Crystal record: Ba3CoSb2O9 (P63/mmc)

The starting structure is Crystallography Open Database 1532596.

VASP relaxed the atoms and the lattice in PBE+U, with PBE PAW potentials (O, Co, Sb, Ba_sv_GW), a 520 eV cutoff, Gaussian smearing of 0.05 eV, U = 3.32 eV on Co d and 5×5×2 k-points along the computed cell's own vectors. r2SCAN was run once at that geometry, with no U, from the same starting spins. The spins are collinear and spin–orbit coupling is left out, so no moment has an orbital part. An atom's moment is the part within a sphere round it, so the atoms' moments needn't add up to the cell's. In a test, such moments on V to Ni lay typically 0.2 to 0.4 μB from measured ordered moments. In a test, a search of spin orders like the one below ended with antiparallel spins for three in four known antiferromagnets, and with parallel ones for seven in eight ferromagnets.

Computing times, on virtual CPUs of a shared Intel Xeon server
Method | k-points | Work | Runs | Total CPU time
PBE+U (VASP) | 5×5×2 | 1 cell of 30 atoms, relaxed | 3 | 2.5 h
r2SCAN (VASP) | 5×5×2 | 1 cell of 30 atoms, fixed geometry | 1 | 1.7 h
A total includes any relaxation, mostly from another method's geometry, and further runs for band edges, spin states, other properties or references, whose cells and meshes can differ.

The PBE+U formation energy is against the pure elements, each relaxed by the same method but with no U on Co. It includes the fitted corrections of Wang et al. (2021) that the Materials Project uses: −0.687 eV for each O and −1.638 eV for each Co. In a test on known compounds, such values lay typically 0.05 eV per atom from measured enthalpies, and over 0.18 in one case of ten. It doesn't show whether the crystal is stable against other compounds.

The crystal is hexagonal, P63/mmc (No. 194), with a = 5.915 Å, c = 14.675 Å. These and the sites are of the conventional cell, and the computed one has 30 atoms.

Element | Site | Position | Spin moment in PBE+U (μB) | Spin moment in r2SCAN (μB)
O | 6h | 0.5177, 0.0354, 1/4 | 0.01 | 0.01
O | 12k | 0.3373, 0.1687, 0.0841 | 0.02 | 0.03
Co | 2a | 0, 0, 0 | 2.74 | 2.70
Sb | 4f | 2/3, 1/3, 0.1520 | 0.02 | 0.03
Ba | 4f | 1/3, 2/3, 0.0864 | 0.00 | 0.00
Ba | 2b | 0, 0, 1/4 | 0.00 | 0.00

Property | Method and value
Net spin moment of the 30-atom cell | PBE+U gives 6.00 μB, r2SCAN gives 6.01 μB
Formation energy | PBE+U gives −2.461 eV/atom
Volume | PBE+U gives 14.82 Å³ per atom

In PBE+U the state given has parallel spins, and a gap at the computed k-points. Its spins started with sizes of 4 μB on Co. The crystal was first relaxed from a start with parallel spins, and one other pattern of signs was then tried at that geometry. The first state is the one given. The other had antiparallel spins that cancel, and lay within 1 meV per atom of Co of it, above or below. So small a difference leaves the true order open. The relaxation kept the symmetry of the atoms and their starting spins. Any distortions of under 0.02 Å were then averaged out.

The measured lattice constant a is 5.8532 Å (Crystallography Open Database entry 1532596, 2004; the middle of 3 reports), while PBE+U gives 5.915 Å. The measured lattice constant c is 14.4454 Å (Crystallography Open Database entry 1532596, 2004; the middle of 3 reports), while PBE+U gives 14.675 Å. The measured saturation moment per atom in the basal plane is 0.1287 μB at 1 K (Susuki et al., 2013; it includes the orbital moment). The measured saturation moment per atom along c is 0.1293 μB at 1 K (Susuki et al., 2013; it includes the orbital moment). The measured ordered moment of Co is 1.35 μB at 2 K (Doi et al., 2004; it includes the orbital moment), while PBE+U gives 2.74 μB.